Relaxed structures: ZrTiO4

Films of ZrTiO4 with (100) faces were cut to different thicknesses. Each has the bulk's composition, and bare surfaces. Indices refer to the conventional cell of the ordered crystal (C2/m). The in-plane lattice was held at the bulk's, and all atoms relaxed.

ZrTiO4 (C2/m), relaxed in PBEsol (VASP):
{"group": "C2/m", "cell": {"a": 10.866, "b": 3.885, "c": 7.769, "beta": 111.1}, "sites": [["O", "4i", 0.077, 0, 0.9085], ["O", "4i", 0.0808, 0, 0.421], ["O", "4i", 0.1517, 0.5, 0.7028], ["O", "4i", 0.1908, 0.5, 0.2187], ["Ti", "4i", 0.1139, 0, 0.6842], ["Zr", "4i", 0.1352, 0, 0.1923]]}

The (100) surface of ZrTiO4 (C2/m), 5.1 Å film, relaxed in PBEsol (VASP):
12
Lattice="3.8854 0 0 0 7.7692 0 0 0 16.859" pbc="T T F"
O 0 4.867 6.451
O 0 0.938 6.918
Zr 1.943 4.861 7.086
Ti 1.943 0.931 7.356
O 1.943 2.866 7.624
O 1.943 6.818 7.692
O 1.943 0.992 9.235
O 1.943 4.809 9.167
Ti 1.943 2.927 9.503
Zr 1.943 6.766 9.773
O 0 2.92 9.941
O 0 6.76 10.408

The (100) surface of ZrTiO4 (C2/m), 10.1 Å film, relaxed in PBEsol (VASP):
24
Lattice="3.8854 0 0 0 7.7692 0 0 0 21.9208" pbc="T T F"
O 0 4.858 6.452
O 0 0.951 6.935
Zr 1.943 4.858 7.079
Ti 1.943 0.946 7.352
O 1.943 2.868 7.625
O 1.943 6.825 7.66
O 1.943 4.81 9.179
O 1.943 1 9.253
Ti 1.943 2.934 9.566
Zr 1.943 6.774 9.796
O 0 2.927 9.967
O 0 6.753 10.366
O 1.943 2.918 11.555
O 1.943 6.745 11.954
Zr 0 2.898 12.125
Ti 0 6.737 12.355
O 0 0.902 12.668
O 0 4.862 12.742
O 0 2.847 14.261
O 0 6.804 14.296
Ti 0 0.957 14.569
Zr 0 4.814 14.842
O 1.943 0.951 14.986
O 1.943 4.813 15.469

The (100) surface of ZrTiO4 (C2/m), 15.2 Å film, relaxed in PBEsol (VASP):
36
Lattice="3.8854 0 0 0 7.7692 0 0 0 26.9826" pbc="T T F"
O 0 4.859 6.447
O 0 0.952 6.926
Zr 1.943 4.858 7.074
Ti 1.943 0.947 7.344
O 1.943 2.868 7.619
O 1.943 6.825 7.655
O 1.943 1.001 9.245
O 1.943 4.81 9.174
Ti 1.943 2.934 9.561
Zr 1.943 6.775 9.787
O 0 2.929 9.96
O 0 6.756 10.356
O 1.943 2.905 11.55
O 1.943 6.761 11.95
Zr 0 2.893 12.117
Ti 0 6.756 12.337
O 0 0.903 12.67
O 0 4.87 12.711
O 0 2.846 14.272
O 0 6.813 14.312
Ti 0 0.96 14.646
Zr 0 4.823 14.866
O 1.943 0.955 15.032
O 1.943 4.811 15.433
O 0 0.96 16.626
O 0 4.787 17.023
Zr 1.943 0.941 17.195
Ti 1.943 4.782 17.421
O 1.943 6.715 17.737
O 1.943 2.906 17.809
O 1.943 0.891 19.328
O 1.943 4.848 19.363
Ti 1.943 6.769 19.638
Zr 1.943 2.858 19.909
O 0 6.764 20.057
O 0 2.857 20.536
